Crystal record: Ti2FeCo2Ga (Cmcm)

This crystal was modelled from Zr2Fe3Ga (P63/mmc) by replacing Zr by Ti, then replacing 66.7% of the Fe by Co in an ordered pattern.

Structure relaxed by PBE in the program VASP. Relaxed separately: the machine-learned potential SevenNet-0.

Computing times, on virtual CPUs of a shared server
Method | k-points | Work | Runs | Total CPU time
PBE (VASP) | 7×7×4 | 5 cells of 12 atoms, relaxed | 30 | 8.9 h
r2SCAN (VASP) | 7×7×4 | 5 cells of 12 atoms, fixed geometry | 5 | 11 h
SevenNet-0 | n/a | 5 cells of 12 atoms, relaxed, some with phonons and elastic constants | 230 | 2.9 min
This crystal was computed as one of a series. A total includes any relaxation, mostly from another method's geometry, and further runs for band edges, spin states, other properties or references, whose cells and meshes can differ.

The density of states is a broadened average over interpolated bands, and can be 20% or more from the value at the Fermi level itself. The spins were started parallel, and another order may lie lower.

data_Ti2FeCo2Ga
_symmetry_space_group_name_H-M 'Cmcm'
_symmetry_Int_Tables_number 63
_cell_length_a 4.896
_cell_length_b 8.285
_cell_length_c 7.737
_cell_angle_alpha 90
_cell_angle_beta 90
_cell_angle_gamma 90
loop_
_atom_site_label
_atom_site_fract_x
_atom_site_fract_y
_atom_site_fract_z
Co1 0.2414 0.4161 0.25
Fe1 0 0.1794 0.25
Ga1 0 0 0
Ti1 0 0.6659 0.0646

Property | Method and value
Formation energy (eV/atom) | PBE gives −0.371, SevenNet-0 gives −0.446
Spin moment per atom (μB) | PBE gives 0.35
Volume per atom (Å³) | PBE gives 13.08, SevenNet-0 gives 13.00
Bulk modulus (GPa) | SevenNet-0 gives 159
Density of states within 0.4 eV of E_F (states/eV per atom) | PBE gives 1.14

It has no band gap in PBE, and the states at the Fermi level are mainly Co d and Ti d.

At 0 K, SevenNet-0 finds no imaginary vibration in a supercell of 48 atoms. Its PBE energy of mixing from Ti2Fe3Ga and Ti2Co3Ga in the P63/mmc structure is +14 meV/atom.